Computed properties of InGeSbI6 (P312)

InGeSbI6 was modelled from TlGeSbBr6 (P3) by replacing Br by I, then replacing Tl by In.

We optimised the atoms and lattice with plane-wave r2SCAN in our DFT code, keeping the symmetry. We then ran the hybrid HSE06 (VASP) on the result. For comparison we relaxed it with PBEsol (our DFT code) and r2SCAN+SOC (our DFT code).

Computing times, on virtual CPUs of a shared AMD EPYC server
Method | k-points | One run
r2SCAN (our DFT code) | 4×4×4 | 67 s on 1 CPU
PBEsol (our DFT code) | 4×4×4 | 36 s on 1 CPU
r2SCAN+SOC (our DFT code) | 4×4×4 | 90 s on 2 CPUs
TASK (VASP) | 4×4×4 | not given
TPSSh (VASP) | 2×2×2 | not given
HSE06 (VASP) | 2×2×2 | not given
One run is the wall time to compute the 9-atom cell from scratch, at fixed geometry with those k-points, plus any analysis of its bands, orbitals and charges, which differs between methods.

The formation energy's elemental references include the I2 molecule.

Property | r2SCAN | HSE06 | PBEsol | r2SCAN+SOC
Band gap (eV) | 1.18 | 1.48 | 0.71 | 1.02
Formation energy (eV/atom) | −0.525 | n/a | −0.537 | −0.513
Volume per atom (Å³) | 43.01 | n/a | 40.64 | 43.04
Bulk modulus (GPa) | n/a | n/a | 16 | n/a
Harmonic-mean electron mass (m_e) | 0.424 | n/a | 0.355 | 0.460
Harmonic-mean hole mass (m_e) | 0.29 | n/a | 0.23 | 0.29

In r2SCAN the gap is indirect; the valence edge is mainly I p and In s; the conduction edge is mainly Sb p and In p. Local-orbital vdW-DF2 in the program SIESTA disagrees on the formation energy, giving −0.890 eV/atom.

At 0 K, r2SCAN finds a vibration that is very soft or unstable.

data_InGeSbI6
_symmetry_space_group_name_H-M 'P312'
_symmetry_Int_Tables_number 149
_cell_length_a 7.671
_cell_length_b 7.671
_cell_length_c 7.595
_cell_angle_alpha 90
_cell_angle_beta 90
_cell_angle_gamma 120
loop_
_atom_site_label
_atom_site_fract_x
_atom_site_fract_y
_atom_site_fract_z
Ge1 0.3333 0.6667 0
I1 0.0028 0.3609 0.2324
Sb1 0.6667 0.3333 0
In1 0 0 0.5

In has 6 I at 3.43 Å; Ge has 6 I at 3.02 Å; Sb has 6 I at 3.04 Å.